Relaxed structures: NbTi2Sn2S10

Sheets with different numbers of layers were taken from layered NbTi2Sn2S10, stacked as in the bulk. Each sheet stands free in vacuum, and its atoms and in-plane lattice relaxed.

NbTi2Sn2S10 (C2/m), relaxed in rVV10:
{"group": "C2/m", "cell": {"a": 13.086, "b": 3.56, "c": 14.021, "beta": 94.53}, "sites": [["Nb", "2b", 0, 0.5, 0], ["S", "4i", 0.0314, 0.5, 0.1774], ["S", "4i", 0.0717, 0, 0.6068], ["S", "4i", 0.1344, 0, 0.989], ["S", "4i", 0.17, 0.5, 0.4179], ["S", "4i", 0.2467, 0.5, 0.7689], ["Sn", "4i", 0.1119, 0, 0.7957], ["Ti", "4i", 0.1959, 0.5, 0.5861]]}

A sheet of NbTi2Sn2S10 (C2/m), 1 layer, relaxed in r2SCAN+D3(BJ):
15
Lattice="15.7373 -0.0026 0 -0.3889 3.4798 0 0 0 16.0099" pbc="T T F"
S 5.323 0.595 6.558
S 11.192 1.251 6.551
S 1.837 1.967 6.614
S 8.127 2.67 6.64
S 14.337 3.364 6.55
Ti 6.148 2.449 7.876
Sn 12.128 3.117 7.937
Nb -0.194 1.74 8.005
Sn 3.22 0.36 8.073
Ti 9.2 1.028 8.134
S 7.221 0.807 9.37
S 13.511 1.51 9.396
S 1.012 0.113 9.46
S 4.157 2.226 9.459
S 10.025 2.882 9.452

A sheet of NbTi2Sn2S10 (C2/m), 1 layer, relaxed in rVV10:
15
Lattice="16.0026 0.0011 0 -0.3947 3.531 0 0 0 16.0099" pbc="T T F"
S 5.435 0.607 6.522
S 11.337 1.267 6.537
S 14.604 3.42 6.531
S 1.847 1.994 6.599
S 8.286 2.714 6.641
Ti 6.269 2.488 7.818
Sn 12.33 3.166 7.917
Nb -0.197 1.765 8.005
Sn 3.278 0.366 8.093
Ti 9.339 1.044 8.192
S 7.322 0.818 9.369
S 13.761 1.538 9.411
S 1.004 0.112 9.479
S 4.271 2.265 9.473
S 10.173 2.925 9.488

A sheet of NbTi2Sn2S10 (C2/m), 2 layers, relaxed in r2SCAN+D3(BJ):
30
Lattice="15.7312 -0.0039 0 -0.3891 3.4809 0 0 0 21.7479" pbc="T T F"
S 5.311 0.594 6.5
S 11.148 1.246 6.469
S 1.767 1.96 6.594
S 8.087 2.666 6.587
S 14.362 3.367 6.591
Sn 12.101 3.115 7.831
Ti 6.128 2.447 7.852
Sn 3.207 0.358 7.953
Ti 9.173 1.025 8.076
Nb 15.481 1.73 8.135
S 7.199 0.805 9.332
S 13.44 1.502 9.375
S 4.113 2.222 9.381
S 10.004 2.88 9.379
S 1.028 0.115 9.481
S 1.839 1.968 12.267
S 5.159 0.577 12.373
S 11.4 1.274 12.416
S 8.205 2.679 12.369
S 14.096 3.338 12.367
Nb 3.118 0.348 13.612
Ti 9.425 1.054 13.672
Sn 15.391 1.72 13.795
Sn 6.109 2.445 13.917
Ti 12.081 3.113 13.896
S 1.1 0.123 15.154
S 13.288 1.485 15.248
S 3.847 2.192 15.157
S 10.122 2.894 15.161
S 7.45 0.833 15.279

A sheet of NbTi2Sn2S10 (C2/m), 2 layers, relaxed in rVV10:
30
Lattice="16.0132 -0.0007 0 -0.3953 3.5369 0 0 0 21.7479" pbc="T T F"
S 11.294 1.262 6.44
S 5.444 0.609 6.454
S 1.771 1.988 6.595
S 8.247 2.712 6.573
S 14.687 3.432 6.629
Ti 6.272 2.492 7.812
Sn 12.32 3.168 7.784
Sn 3.297 0.369 7.906
Ti 9.336 1.043 8.111
Nb 15.743 1.76 8.244
S 7.316 0.818 9.333
S 13.704 1.532 9.435
S 4.218 2.262 9.373
S 10.157 2.926 9.403
S 1.043 0.117 9.539
S 1.876 2 12.209
S 5.228 0.584 12.313
S 8.379 2.727 12.345
S 11.616 1.298 12.415
S 14.319 3.391 12.375
Nb 3.189 0.356 13.504
Ti 9.596 1.073 13.637
Sn 15.635 1.748 13.842
Ti 12.264 3.161 13.936
Sn 6.217 2.485 13.964
S 3.85 2.221 15.118
S 1.148 0.128 15.153
S 10.29 2.941 15.175
S 7.639 0.854 15.308
S 13.488 1.508 15.293
